Relaxed structures: LaPt2B

In LaPt2B, every Pt atom was replaced by Mg, Al or Zn. Each began in the structure of LaPt2B, and the atoms and the lattice relaxed within its symmetry.

LaZn2B (P6222), held on the lattice of LaPt2B, relaxed in PBE (VASP):
{"group": "P6_222", "cell": {"a": 5.564, "c": 8.015}, "sites": [["B", "3d", 0, 0.5, "1/6"], ["La", "3c", 0, 0.5, "2/3"], ["Zn", "6i", 0.1602, 0.3204, 0]]}
